CrAlCl6 (R-3)

This crystal was derived from CrAlF6 (R-3) by replacing F by Cl.

Method
Structure relaxed by HSE06 in our DFT code. Also run on that structure: PBEsol+U+SOC (VASP; U = 3.5 eV on Cr d). Relaxed separately: r2SCAN (our DFT code).

Computing times, on virtual CPUs of a shared AMD EPYC server
Method | k-points | One run
HSE06 (our DFT code) | 5×5×5 | 51 s on 4 CPUs
r2SCAN (our DFT code) | 5×5×5 | 52 s on 1 CPU
PBEsol+U+SOC (VASP) | 5×5×5 | not given
mBJ (VASP) | 5×5×5 | not given
HSE12s (our DFT code) | 3×3×3 | 70 s on 1 CPU
HSE06+BSE (VASP) | 5×5×5 | not given
PBEsol+DMFT (w2dynamics) | 8×8×8 | not given
One run is the wall time to compute the 8-atom cell from scratch, at fixed geometry with those k-points, plus any analysis of its bands, orbitals and charges, which differs between methods. Semilocal runs correct the energies, forces and stresses of HSE12s (our DFT code) for a coarse k-mesh, and a single run's time leaves them out. The time of a method with +BSE in its name includes its semilocal bands and screening, but not the run whose gap it borrows. DMFT's k-points and times are for primitive cells, which can have fewer atoms, and one run covers its bands and all the iterations of its loop.

Bulk CrAlCl6 was computed with parallel spins. At its relaxed geometry under PBEsol, the lower of two antiparallel starts ends within 15 meV per magnetic atom, so the true order is left open.

Structure
The crystal is trigonal (R-3). Its primitive cell in JSON:
{"lattice_angstrom": [[2.9922, 1.7276, 5.3443], [-2.9922, 1.7276, 5.3443], [0.0, -3.4551, 5.3443]], "species": ["Cl", "Cl", "Cl", "Cl", "Cl", "Cl", "Al", "Cr"], "fractional": [[0.606, 0.8976, 0.2484], [0.394, 0.1024, 0.7516], [0.8976, 0.2484, 0.606], [0.1024, 0.7516, 0.394], [0.2484, 0.606, 0.8976], [0.7516, 0.394, 0.1024], [0.0, 0.0, 0.0], [0.5, 0.5, 0.5]]}

Properties
Property | Method and value
Band gap (eV) | HSE06 gives 3.18, r2SCAN gives 2.01, PBEsol+U+SOC gives 1.75
Formation energy (eV/atom) | HSE06 gives −1.387, r2SCAN gives −1.516
Spin moment per atom (μB) | HSE06 gives 0.38, r2SCAN gives 0.38, PBEsol+U+SOC gives 0.37
Volume per atom (Å³) | HSE06 gives 20.72, r2SCAN gives 20.50
Harmonic-mean electron mass (m_e) | r2SCAN gives 2.518, PBEsol+U+SOC gives 2.292

mBJ in the program VASP disagrees on the harmonic-mean electron mass, giving 1.561 m_e. Dynamical mean-field theory (PBEsol+DMFT in w2dynamics; U = 5.7 eV and J = 0.7 eV on Cr d; a static U of 4 eV on Cl p) describes the paramagnet at 600 K. Such results depend on U and J, and a gap is typically 0.6 eV off. The paramagnet is an insulator, whose states are 64% Cr d just below the gap and 67% just above. It has a gap of about 1.8 eV and unscreened d moments of up to 3.1 μB. Excitons were added by the Bethe-Salpeter equation (HSE06+BSE, in VASP), on r2SCAN bands moved rigidly to the gap of HSE06. In tests, such excitons' binding energies lay 10 to 90% above those of published calculations. The ions are held still. In a polar crystal their screening weakens the real binding, at times severalfold if it is well under 1 eV. In a magnet the binding energy is rough, and excitons that flip a spin are left out. HSE06's gap is often 1 to 3 eV too narrow in a wide-gap crystal, and about 1 eV in a thin film, which puts the excitons too low by as much, and an index up to 15% too high. In HSE06+BSE, the lowest direct exciton's binding energy is 2.24 eV and the lowest bright exciton's energy is 2.72 eV. The binding energy counts from the smallest direct gap, and that exciton is dark or weak.

Stability
At 0 K, HSE06 finds no imaginary vibration at the zone centre.